Computed properties of Ba6MgAg (I4/mmm)

The starting structure is a calculated one from the Alexandria database (agm005822924).

Structure relaxed by r2SCAN in our DFT code. Relaxed separately: the hybrid HSE06 (our DFT code), PBEsol (our DFT code) and the machine-learned potential PET-OMat-S.

Computing times, on virtual CPUs of a shared AMD EPYC server
Method | k-points | One run
r2SCAN (our DFT code) | 6×6×6 | 2 min on 1 CPU
r2SCAN (VASP) | 6×6×6 | not given
PBEsol (our DFT code) | 6×6×6 | 42 s on 1 CPU
MS-B86bl (VASP) | 6×6×6 | not given
r2SCAN+SOC (our DFT code) | 6×6×6 | 90 s on 2 CPUs
HSE06 (our DFT code) | 5×5×5 | 50 s on 8 CPUs
HSE03 (our DFT code) | 5×5×5 | 44 s on 8 CPUs
PET-OMat-S | n/a | under 1 s on 1 CPU
One run is the wall time to compute the 8-atom cell from scratch, at fixed geometry with those k-points, plus any analysis of its bands, orbitals and charges, which differs between methods.

HSE06 tends to make a metal's bands too wide and its moments too large, so a GGA is often nearer to measurement. The density of states is a broadened average over interpolated bands, and can be 20% or more from the value at the Fermi level itself.

The crystal is tetragonal (I4/mmm). Its primitive cell in extended XYZ format, in Å:
8
Lattice="0 -6.075 0 -6.075 0 0 3.0375 -3.0375 -11.2223" pbc="T T T"
Mg 0 0 0
Ag -3.037 -3.037 0
Ba -3.037 -3.037 -5.691
Ba 0 -6.075 -5.531
Ba -3.037 -6.075 -9.223
Ba 0 -3.037 -1.999
Ba 0 -3.037 -9.223
Ba -3.037 -6.075 -1.999

At 0 K, PBEsol finds no imaginary vibration at the zone centre.

Property | r2SCAN | HSE06 | PBEsol | PET-OMat-S
Formation energy (eV/atom) | −0.044 | −0.049 | −0.043 | −0.056
Volume per atom (Å³) | 51.77 | 53.17 | 46.86 | 51.36
Bulk modulus (GPa) | 11 | 11 | 13 | 10
Density of states at E_F (states/eV per atom) | 1.20 | 1.15 | 1.31 | n/a
Shear modulus (GPa) | 7 | 8 | 9 | 7
Debye temperature from elasticity (K) | 122 | 126 | 130 | 122
Highest phonon at Γ (cm⁻¹) | n/a | 149 | 167 | 154

It has no band gap in r2SCAN. It has none in HSE06 or HSE03 either. Local-orbital vdW-DF-C09 in the program SIESTA has no result, as it relaxes the crystal to another structure.